Relaxed structures: GaN

In GaN, one Ga atom in 16 was replaced by In, Eu or Pb. All runs used one cell of 32 atoms, in which the atoms and the lattice relaxed.

In substituting for Ga in GaN (F-43m), 1 in 16, relaxed in PBE (VASP):
{"group": "I-43m", "cell": {"a": 9.16}, "sites": [["Ga", "6b", 0, 0, 0.5], ["Ga", "24g", 0.0007, 0.2524, 0.7476], ["In", "2a", 0, 0, 0], ["N", "8c", 0.1346, 0.1346, 0.8654], ["N", "24g", 0.1236, 0.1236, 0.3744]]}

Eu substituting for Ga in GaN (F-43m), 1 in 16, spin-polarized, relaxed in PBE (VASP):
{"group": "I-43m", "cell": {"a": 9.206}, "sites": [["Eu", "2a", 0, 0, 0], ["Ga", "6b", 0, 0, 0.5], ["Ga", "24g", 0.0025, 0.254, 0.746], ["N", "8c", 0.1409, 0.1409, 0.8591], ["N", "24g", 0.1222, 0.1222, 0.3737]]}

Pb substituting for Ga in GaN (F-43m), 1 in 16, spin-polarized, relaxed in PBE (VASP):
{"group": "I-43m", "cell": {"a": 9.212}, "sites": [["Ga", "6b", 0, 0, 0.5], ["Ga", "24g", 0.0001, 0.2542, 0.7458], ["N", "8c", 0.1412, 0.1412, 0.8588], ["N", "24g", 0.1228, 0.1228, 0.3744], ["Pb", "2a", 0, 0, 0]]}
